Relaxed structures: SnCuO2

A uniaxial stress strained a sheet of SnCuO2 in its plane, at right angles to a shortest lattice vector. Positive strain is tensile. The atoms and the rest of the lattice relaxed, so that the only stress is the imposed one.

A sheet of SnCuO2, relaxed in PBE+D3(BJ) (CP2K):
4
Lattice="0 3.8431 0 -3.8431 0 0 0 0 14.5391" pbc="T T F"
Sn -1.922 1.922 6.474
O -1.922 0 7.693
O 0 1.922 7.693
Cu 0 0 8.062

A sheet of SnCuO2, -1.2% uniaxial strain in its plane, at right angles to a shortest lattice vector, relaxed in PBE (GPAW):
4
Lattice="0 3.8676 0 -3.7982 0 0 0 0 14.5391" pbc="T T F"
Sn -1.899 1.934 6.5
O -1.899 0 7.668
O 0 1.934 7.702
Cu 0 0 8.052

A sheet of SnCuO2, -1.2% uniaxial strain in its plane, at right angles to a shortest lattice vector, relaxed in PBE+D3(BJ) (CP2K):
4
Lattice="0 3.8653 0 -3.7971 0 0 0 0 14.5391" pbc="T T F"
Sn -1.899 1.933 6.469
O -1.899 0 7.678
O 0 1.933 7.707
Cu 0 0 8.069

A sheet of SnCuO2, +1.2% uniaxial strain in its plane, at right angles to a shortest lattice vector, relaxed in PBE (GPAW):
4
Lattice="0 3.8222 0 -3.8905 0 0 0 0 14.5391" pbc="T T F"
Sn -1.945 1.911 6.511
O -1.945 0 7.701
O 0 1.911 7.669
Cu 0 0 8.041

A sheet of SnCuO2, +1.2% uniaxial strain in its plane, at right angles to a shortest lattice vector, relaxed in PBE+D3(BJ) (CP2K):
4
Lattice="0 3.8217 0 -3.8893 0 0 0 0 14.5391" pbc="T T F"
Sn -1.945 1.911 6.48
O -1.945 0 7.706
O 0 1.911 7.679
Cu 0 0 8.057

A sheet of SnCuO2, +2.4% uniaxial strain in its plane, at right angles to a shortest lattice vector, relaxed in PBE (GPAW):
4
Lattice="0 3.8023 0 -3.9366 0 0 0 0 14.5391" pbc="T T F"
Sn -1.968 1.901 6.517
O -1.968 0 7.715
O 0 1.901 7.655
Cu 0 0 8.035

A sheet of SnCuO2, +2.4% uniaxial strain in its plane, at right angles to a shortest lattice vector, relaxed in PBE+D3(BJ) (CP2K):
4
Lattice="0 3.7994 0 -3.9354 0 0 0 0 14.5391" pbc="T T F"
Sn -1.968 1.9 6.485
O -1.968 0 7.723
O 0 1.9 7.661
Cu 0 0 8.053

A sheet of SnCuO2, +2.4% uniaxial strain in its plane, at right angles to a shortest lattice vector, other dimensions held, relaxed in PBE (GPAW):
4
Lattice="0 3.8443 0 -3.9366 0 0 0 0 14.5391" pbc="T T F"
Sn -1.968 1.922 6.528
O -1.968 0 7.705
O 0 1.922 7.665
Cu 0 0 8.025

A sheet of SnCuO2, +2.4% uniaxial strain in its plane, at right angles to a shortest lattice vector, other dimensions held, relaxed in PBE+D3(BJ) (CP2K):
4
Lattice="0 3.8432 0 -3.9354 0 0 0 0 14.5391" pbc="T T F"
Sn -1.968 1.922 6.495
O -1.968 0 7.711
O 0 1.922 7.673
Cu 0 0 8.044
